Relaxed structures: VCrFe2

The amount of Ru in VCrFe2 was varied, by putting it in place of one Fe atom (next to 4 Cr and 4 Fe) in cells of 32, 16 and 8 atoms. In each cell the atoms and the lattice relaxed.

VCrFe2 (F-43m), spin-polarized, relaxed in r2SCAN (VASP) (doubtful):
{"group": "F-43m", "cell": {"a": 5.736}, "sites": [["Cr", "4c", 0.25, 0.25, 0.25], ["Fe", "4b", 0, 0, 0.5], ["Fe", "4d", 0.25, 0.25, 0.75], ["V", "4a", 0, 0, 0]]}

Ru substituting for Fe (next to 4 Cr and 4 Fe) in VCrFe2 (F-43m), 6.25% Ru, spin-polarized, relaxed in PBEsol (our DFT code):
{"group": "F-43m", "cell": {"a": 11.309}, "sites": [["Cr", "16e", 0.1248, 0.1248, 0.6248], ["Cr", "16e", 0.1255, 0.1255, 0.1255], ["Fe", "4c", 0.25, 0.25, 0.25], ["Fe", "16e", 0.1218, 0.1218, 0.8782], ["Fe", "16e", 0.1244, 0.1244, 0.3756], ["Fe", "24f", 0, 0, 0.2501], ["Ru", "4d", 0.25, 0.25, 0.75], ["V", "4a", 0, 0, 0], ["V", "4b", 0, 0, 0.5], ["V", "24g", 0.0019, 0.25, 0.25]]}

Ru substituting for Fe (next to 4 Cr and 4 Fe) in VCrFe2 (F-43m), 6.25% Ru, spin-polarized, relaxed in r2SCAN (VASP) (doubtful):
{"group": "F-43m", "cell": {"a": 11.529}, "sites": [["Cr", "16e", 0.1251, 0.1251, 0.1251], ["Cr", "16e", 0.1262, 0.1262, 0.6262], ["Fe", "4c", 0.25, 0.25, 0.25], ["Fe", "16e", 0.1218, 0.1218, 0.8782], ["Fe", "16e", 0.1252, 0.1252, 0.3748], ["Fe", "24f", 0, 0, 0.2519], ["Ru", "4d", 0.25, 0.25, 0.75], ["V", "4a", 0, 0, 0], ["V", "4b", 0, 0, 0.5], ["V", "24g", 0.0011, 0.25, 0.25]]}

Ru substituting for Fe (next to 4 Cr and 4 Fe) in VCrFe2 (F-43m), 12.5% Ru, spin-polarized, relaxed in PBEsol (our DFT code):
{"group": "P-43m", "cell": {"a": 5.676}, "sites": [["Cr", "4e", 0.2507, 0.2507, 0.7493], ["Fe", "3d", 0, 0, 0.5], ["Fe", "4e", 0.2423, 0.2423, 0.2423], ["Ru", "1b", 0.5, 0.5, 0.5], ["V", "1a", 0, 0, 0], ["V", "3c", 0, 0.5, 0.5]]}

Ru substituting for Fe (next to 4 Cr and 4 Fe) in VCrFe2 (F-43m), 12.5% Ru, spin-polarized, relaxed in r2SCAN (VASP) (doubtful):
{"group": "P-43m", "cell": {"a": 5.825}, "sites": [["Cr", "4e", 0.2574, 0.2574, 0.7426], ["Fe", "3d", 0, 0, 0.5], ["Fe", "4e", 0.2426, 0.2426, 0.2426], ["Ru", "1b", 0.5, 0.5, 0.5], ["V", "1a", 0, 0, 0], ["V", "3c", 0, 0.5, 0.5]]}

Ru substituting for Fe (next to 4 Cr and 4 Fe) in VCrFe2 (F-43m), 25% Ru, spin-polarized, relaxed in PBEsol (our DFT code):
8
Lattice="-2.8557 -2.8557 0 -2.8557 2.8557 0 0 0 -5.7272" pbc="T T T"
Fe -1.428 -1.428 -4.39
Cr -1.428 1.428 -4.283
V -2.856 0 -2.864
Ru 0 0 -2.864
Cr -1.428 -1.428 -1.444
Fe -1.428 1.428 -1.337
Fe -2.856 0 0
V 0 0 0

Ru substituting for Fe (next to 4 Cr and 4 Fe) in VCrFe2 (F-43m), 25% Ru, spin-polarized, relaxed in r2SCAN (VASP) (doubtful):
8
Lattice="-2.937 -2.937 0 -2.937 2.937 0 0 0 -5.8471" pbc="T T T"
Fe -1.469 -1.469 -4.475
Cr -1.469 1.469 -4.305
V -2.937 0 -2.924
Ru 0 0 -2.924
Cr -1.469 -1.469 -1.542
Fe -1.469 1.469 -1.372
Fe -2.937 0 0
V 0 0 0
